Relaxed structures: CuAl2O4

In CuAl2O4, one Cu atom in 4 was replaced by Na or Bi. All runs used one cell of 28 atoms, in which the atoms and the lattice relaxed.

Na substituting for Cu in CuAl2O4 (Fd-3m), 1 in 4, spin-polarized, relaxed in PBEsol:
{"group": "P-4m2", "cell": {"a": 5.783, "c": 8.025}, "sites": [["Al", "4j", 0, 0.2556, 0.1282], ["Al", "4k", 0.2489, 0.5, 0.376], ["Cu", "1d", 0, 0, 0.5], ["Cu", "2g", 0, 0.5, 0.749], ["Na", "1b", 0.5, 0.5, 0], ["O", "4j", 0, 0.2193, 0.8857], ["O", "4j", 0, 0.2783, 0.3745], ["O", "4k", 0.2097, 0.5, 0.1497], ["O", "4k", 0.2804, 0.5, 0.6132]]}

Bi substituting for Cu in CuAl2O4 (Fd-3m), 1 in 4, spin-polarized, relaxed in PBEsol:
{"group": "P-4m2", "cell": {"a": 5.843, "c": 8.175}, "sites": [["Al", "4j", 0, 0.2403, 0.1338], ["Al", "4k", 0.2455, 0.5, 0.3851], ["Bi", "1b", 0.5, 0.5, 0], ["Cu", "1d", 0, 0, 0.5], ["Cu", "2g", 0, 0.5, 0.7442], ["O", "4j", 0, 0.2213, 0.8911], ["O", "4j", 0, 0.28, 0.3674], ["O", "4k", 0.2023, 0.5, 0.1526], ["O", "4k", 0.2854, 0.5, 0.614]]}
